Cubic ScNiSn from first principles

The starting structure is a calculated one from the Alexandria database (agm002184681).

VASP relaxed the cell in r2SCAN, with PBE PAW potentials (Sc_sv, Ni, Sn_d), a 450 eV cutoff, Gaussian smearing of 0.1 eV. A copy was also relaxed with PBEsol (VASP).

Computing times, on virtual CPUs of a shared Intel Xeon server
Method | k-points | One run
r2SCAN (VASP) | 11×11×11 | 2 min on 1 CPU
PBEsol (VASP) | 11×11×11 | 26 s on 1 CPU
mBEEF (VASP) | 11×11×11 | 2 min on 1 CPU
MS2 (VASP) | 11×11×11 | 2.5 min on 1 CPU
HSE06 (VASP) | 10×10×10 | 5.6 min on 16 CPUs
One run is the wall time to compute the 3-atom cell from scratch, at fixed geometry with those k-points, plus any analysis of its bands, orbitals and charges, which differs between methods. HSE06 (VASP) takes its exact exchange from every second k-point along each axis.

The properties listed below are for a state with no moment on Ni. The thermal expansion is from quasi-harmonic theory to first order, for the perfect crystal. Against 74 measured crystals, r2SCAN's mean coefficient was typically 10% off, and one time in ten 30% or more. PBEsol's was no worse, at 9% and 21%. The phonons were computed in supercells, with k-meshes of their own and a smearing of 0.3 eV. The learned potential's expansion is only a rough guide: typically 10% off PBEsol's, and at times a third or more. A metal's electrons add a small part, which the learned potential leaves out. The heat capacity is that of harmonic phonons and any free electrons at the static lattice, with the work of expansion. Against 65 measured crystals, the heat capacity in r2SCAN or PBEsol was typically 1.5% off, and one time in ten 5% or more.

Cubic, F-43m (No. 216), with a = 6.138 Å
Sc 4a (0, 0, 0)
Ni 4c (1/4, 1/4, 1/4)
Sn 4b (0, 0, 1/2)

Property | Method and value
Formation energy (eV/atom) | r2SCAN gives −0.658, PBEsol gives −0.663
Volume per atom (Å³) | r2SCAN gives 19.28, PBEsol gives 18.81
Mean linear thermal expansion coefficient at 300 K (10⁻⁶/K) | r2SCAN gives 10.68, PBEsol gives 10.63
Heat capacity at constant pressure at 300 K (J/(K·mol of atoms)) | r2SCAN gives 24.7, PBEsol gives 24.7

It has no band gap in r2SCAN, and the states at the Fermi level are mainly Ni d and Sc d. It has none in HSE06 either.

A sample of this composition has been made, with a cell that fits Pnma (Harmening et al., 2008).

At 0 K, r2SCAN finds no imaginary vibration at the zone centre.